Crystal record: PtRhCuAl (P42/mmc)

This crystal was built from PtAgCuAl (P42/mmc; itself made from Pt2CuAl by substitution) by replacing Ag by Rh.

We optimised the atoms and lattice with plane-wave PBEsol, keeping the symmetry. For comparison we relaxed it with the hybrid HSE06.

Computing times, on virtual CPUs of a shared Intel Xeon server
Method | k-points | One run
PBEsol | 9×9×5 | 56 s on 1 CPU
r2SCAN | 9×9×5 | 83 s on 1 CPU
HISS | 7×7×4 | 85 s on 4 CPUs
HSE06 | 7×7×4 | 81 s on 4 CPUs
PBEsol+DMFT (w2dynamics) | 10×10×8 | not given
One run is the wall time to compute the 8-atom cell from scratch, at fixed geometry with those k-points, plus any analysis of its bands, orbitals and charges, which differs between methods. DMFT's k-points and times are for primitive cells, which can have fewer atoms, and one run covers its bands and all the iterations of its loop.

The cell's proportions changed by 26% as it relaxed. The resistivity is only the part that phonons cause in a perfect, ordered crystal, by the Boltzmann equation with harmonic phonons and no thermal expansion. In tests, half of 74 compounds measured 1.1 to 2 times r2SCAN's value, or 1.2 to 2.1 times PBEsol's, in part from their defects. A quarter measured more, carbides often several times as much, and a few about a third less than was computed. Spin-orbit coupling is left out, and can matter with Pt: in tests with Ta, W, Re, Ir and Pt, leaving it out put the resistivity 4 to 36% low. The mean over directions is the inverse of the mean conductivity, and is near a polycrystal's value. HSE06 tends to make a metal's bands too wide and its moments too large, so a GGA is often nearer to measurement.

Property | PBEsol | HSE06
Formation energy (eV/atom) | −0.620 | −0.777
Volume per atom (Å³) | 13.17 | 13.29
Resistivity from phonons at 300 K (mean over directions), in μΩ cm | 9.7 | n/a
Bulk modulus (GPa) | 219 | n/a

It has no band gap in PBEsol, and the states at the Fermi level are mainly Rh d, Cu d and Pt d. It has none in HISS or HSE06 either. The machine-learned potential SevenNet-0 has no result, as it relaxes the crystal to another structure. Dynamical mean-field theory (PBEsol+DMFT in w2dynamics; U = 4.5 eV and J = 0.67 eV on Rh d) describes the paramagnet at 600 K. Such results depend on U and J. The paramagnet is a Fermi liquid. It has a mass enhancement of 1.1 and no large unscreened d moment.

At 0 K, PBEsol finds no imaginary vibration in a supercell of 144 atoms.

data_PtRhCuAl
_symmetry_space_group_name_H-M 'P42/mmc'
_symmetry_Int_Tables_number 131
_cell_length_a 4.202
_cell_length_b 4.202
_cell_length_c 5.967
_cell_angle_alpha 90
_cell_angle_beta 90
_cell_angle_gamma 90
loop_
_atom_site_label
_atom_site_fract_x
_atom_site_fract_y
_atom_site_fract_z
Al1 0 0 0.25
Cu1 0.5 0.5 0.25
Rh1 0.5 0 0
Pt1 0 0.5 0